Relaxed structures: BiSbSe3

Films of BiSbSe3 with (100) faces were cut to different thicknesses. Each has the bulk's composition, and bare surfaces. Indices refer to the conventional cell of the ordered crystal (Pnma). The in-plane lattice was held at the bulk's, and all atoms relaxed.

BiSbSe3 (Pnma), relaxed in PBEsol (VASP):
{"group": "Pnma", "cell": {"a": 11.638, "b": 4.044, "c": 11.432}, "sites": [["Bi", "4c", 0.0042, 0.25, 0.3315], ["Sb", "4c", 0.1537, 0.75, 0.0415], ["Se", "4c", 0.0556, 0.25, 0.8705], ["Se", "4c", 0.1298, 0.75, 0.4436], ["Se", "4c", 0.2141, 0.25, 0.1959]]}

The (100) surface of BiSbSe3 (Pnma), 5.8 Å film, relaxed in PBEsol (VASP):
10
Lattice="4.0443 0 0 0 11.433 0 0 0 17.9765" pbc="T T F"
Se 1.011 2.163 6.327
Sb 3.033 0.553 7.267
Se 3.033 5.283 7.287
Se 1.011 9.84 8.36
Bi 1.011 3.913 8.602
Bi 3.033 7.52 9.374
Se 3.033 1.593 9.616
Se 1.011 6.15 10.69
Sb 1.011 10.88 10.709
Se 3.033 9.27 11.65

The (100) surface of BiSbSe3 (Pnma), 11.6 Å film, relaxed in PBEsol (VASP):
20
Lattice="4.0443 0 0 0 11.433 0 0 0 23.764" pbc="T T F"
Se 1.011 2.161 6.369
Sb 3.033 0.522 7.221
Se 3.033 5.17 7.3
Se 1.011 9.873 8.33
Bi 1.011 3.88 8.683
Bi 3.033 7.654 9.147
Se 3.033 1.489 9.62
Se 1.011 6.286 10.515
Sb 1.011 10.944 10.737
Se 3.033 9.185 11.517
Se 1.011 3.468 12.247
Sb 3.033 5.228 13.027
Se 3.033 0.57 13.249
Se 1.011 7.205 14.144
Bi 1.011 1.938 14.617
Bi 3.033 9.597 15.081
Se 3.033 4.157 15.434
Sb 1.011 6.239 16.544
Se 1.011 10.887 16.464
Se 3.033 7.877 17.395

The (100) surface of BiSbSe3 (Pnma), 17.4 Å film, relaxed in PBEsol (VASP):
30
Lattice="4.0443 0 0 0 11.433 0 0 0 29.5515" pbc="T T F"
Se 1.011 2.22 6.343
Sb 3.033 0.578 7.196
Se 3.033 5.228 7.268
Se 1.011 9.95 8.313
Bi 1.011 3.937 8.654
Bi 3.033 7.701 9.105
Se 3.033 1.556 9.594
Se 1.011 6.349 10.478
Sb 1.011 11.025 10.717
Se 3.033 9.254 11.474
Se 1.011 3.475 12.257
Sb 3.033 5.224 12.989
Se 3.033 0.632 13.252
Se 1.011 7.206 14.125
Bi 1.011 1.948 14.683
Bi 3.033 9.485 14.869
Se 3.033 4.227 15.426
Se 1.011 10.801 16.3
Sb 1.011 6.209 16.563
Se 3.033 7.958 17.295
Se 1.011 2.179 18.078
Sb 3.033 0.408 18.835
Se 3.033 5.084 19.073
Se 1.011 9.877 19.957
Bi 1.011 3.732 20.447
Bi 3.033 7.496 20.897
Se 3.033 1.483 21.238
Se 1.011 6.205 22.283
Sb 1.011 10.855 22.356
Se 3.033 9.213 23.209
